Relaxed structures: PdNb2S4Se2

Sheets with different numbers of layers were taken from layered PdNb2S4Se2, stacked as in the bulk. Each sheet stands free in vacuum, and its atoms and in-plane lattice relaxed.

PdNb2S4Se2 (C2/m), relaxed in vdW-DF3-opt2 (Quantum ESPRESSO):
{"group": "C2/m", "cell": {"a": 12.144, "b": 3.288, "c": 9.923, "beta": 114.78}, "sites": [["Nb", "4i", 0.1807, 0.5, 0.2914], ["Pd", "2a", 0, 0, 0], ["S", "4i", 0.1658, 0.5, 0.5454], ["S", "4i", 0.2121, 0, 0.1239], ["Se", "4i", 0.0007, 0, 0.2498]]}

PdNb2S4Se2 (C2/m), relaxed in r2SCAN+D3(BJ)-ATM (our DFT code):
{"group": "C2/m", "cell": {"a": 12.272, "b": 3.307, "c": 10.0, "beta": 115.15}, "sites": [["Nb", "4i", 0.1819, 0.5, 0.2933], ["Pd", "2a", 0, 0, 0], ["S", "4i", 0.1669, 0.5, 0.5453], ["S", "4i", 0.209, 0, 0.1254], ["Se", "4i", 0.0034, 0, 0.2474]]}

A sheet of PdNb2S4Se2 (C2/m), 1 layer, relaxed in r2SCAN+D3(BJ) (our DFT code):
9
Lattice="9.3594 -0.0139 0 -0.58 3.2574 0 0 0 16.5734" pbc="T T F"
S 1.493 0.266 6.518
Se 6.833 2.897 6.835
S 4.382 0.78 7.023
Nb 2.448 2.116 7.862
Pd 0 0 8.287
Nb 6.331 1.127 8.711
S 4.398 2.463 9.55
Se 1.947 0.347 9.738
S 7.286 2.978 10.055

A sheet of PdNb2S4Se2 (C2/m), 1 layer, relaxed in rVV10 (our DFT code):
9
Lattice="9.4833 -0.0078 0 -0.5855 3.2884 0 0 0 16.5734" pbc="T T F"
S 1.52 0.271 6.489
Se 6.917 2.928 6.802
S 4.44 0.791 7.001
Nb 2.481 2.138 7.856
Pd 0 0 8.287
Nb 6.417 1.142 8.717
S 4.457 2.49 9.573
Se 1.981 0.353 9.771
S 7.378 3.01 10.085

A sheet of PdNb2S4Se2 (C2/m), 1 layer, relaxed in vdW-DF3-opt2 (Quantum ESPRESSO):
9
Lattice="9.3153 -0.0128 0 -0.5769 3.24 0 0 0 16.5734" pbc="T T F"
S 1.485 0.264 6.491
Se 6.791 2.88 6.81
S 4.365 0.777 7.029
Nb 2.419 2.102 7.866
Pd 0 0 8.287
Nb 6.319 1.125 8.708
S 4.373 2.45 9.545
Se 1.948 0.347 9.764
S 7.254 2.963 10.083

A sheet of PdNb2S4Se2 (C2/m), 1 layer, relaxed in r2SCAN+D3(BJ)-ATM (our DFT code):
9
Lattice="9.3644 -0.0139 0 -0.5803 3.2591 0 0 0 16.5734" pbc="T T F"
S 1.495 0.266 6.52
Se 6.837 2.898 6.836
S 4.383 0.78 7.024
Nb 2.45 2.117 7.863
Pd 0 0 8.287
Nb 6.334 1.128 8.711
S 4.401 2.465 9.549
Se 1.947 0.347 9.737
S 7.29 2.979 10.054

A sheet of PdNb2S4Se2 (C2/m), 2 layers, relaxed in r2SCAN+D3(BJ) (our DFT code):
18
Lattice="9.3687 -0.0103 0 -0.5793 3.2537 0 0 0 22.5825" pbc="T T F"
S 1.481 0.264 6.543
Se 6.836 2.895 6.857
S 4.377 0.779 7.039
Nb 2.445 2.114 7.88
Pd 8.781 3.242 8.314
Nb 6.323 1.126 8.727
S 4.39 2.46 9.574
Se 1.945 0.346 9.754
S 7.279 2.974 10.07
S -0.03 1.673 12.512
Se 5.883 1.047 12.828
S 2.859 2.187 13.009
Nb 1.505 0.268 13.855
Pd 7.837 1.395 14.268
Nb 4.804 2.534 14.703
S 3.451 0.614 15.544
Se 0.414 1.752 15.725
S 6.348 1.13 16.039

A sheet of PdNb2S4Se2 (C2/m), 2 layers, relaxed in rVV10 (our DFT code):
18
Lattice="9.5003 -0.0042 0 -0.5853 3.2873 0 0 0 22.5825" pbc="T T F"
S 1.511 0.269 6.482
Se 6.928 2.929 6.79
S 4.441 0.791 6.985
Nb 2.482 2.138 7.841
Pd 8.909 3.282 8.281
Nb 6.417 1.142 8.699
S 4.456 2.489 9.565
Se 1.983 0.353 9.755
S 7.378 3.009 10.068
S -0.024 1.691 12.515
Se 5.957 1.061 12.827
S 2.898 2.212 13.017
Nb 1.523 0.271 13.883
Pd 7.946 1.415 14.301
Nb 4.872 2.563 14.742
S 3.498 0.623 15.598
Se 0.426 1.772 15.793
S 6.428 1.145 16.1

A sheet of PdNb2S4Se2 (C2/m), 2 layers, relaxed in vdW-DF3-opt2 (Quantum ESPRESSO):
18
Lattice="9.3324 -0.0089 0 -0.5766 3.2383 0 0 0 22.5825" pbc="T T F"
S 1.476 0.263 6.522
Se 6.804 2.882 6.831
S 4.366 0.777 7.048
Nb 2.421 2.102 7.887
Pd 8.75 3.228 8.319
Nb 6.32 1.125 8.723
S 4.373 2.449 9.576
Se 1.951 0.347 9.786
S 7.252 2.962 10.103
S -0.03 1.665 12.48
Se 5.848 1.041 12.796
S 2.848 2.178 13.007
Nb 1.478 0.263 13.86
Pd 7.805 1.39 14.264
Nb 4.8 2.525 14.696
S 3.432 0.611 15.535
Se 0.417 1.745 15.751
S 6.323 1.126 16.061

A sheet of PdNb2S4Se2 (C2/m), 2 layers, relaxed in r2SCAN+D3(BJ)-ATM (our DFT code):
18
Lattice="9.3774 -0.0108 0 -0.58 3.2575 0 0 0 22.5825" pbc="T T F"
S 1.484 0.264 6.518
Se 6.842 2.899 6.831
S 4.38 0.78 7.014
Nb 2.448 2.116 7.854
Pd 8.789 3.245 8.287
Nb 6.329 1.127 8.7
S 4.396 2.463 9.546
Se 1.946 0.347 9.728
S 7.285 2.977 10.043
S -0.029 1.675 12.54
Se 5.89 1.049 12.855
S 2.86 2.19 13.036
Nb 1.506 0.268 13.882
Pd 7.844 1.397 14.296
Nb 4.808 2.536 14.728
S 3.456 0.615 15.569
Se 0.414 1.754 15.752
S 6.352 1.131 16.064
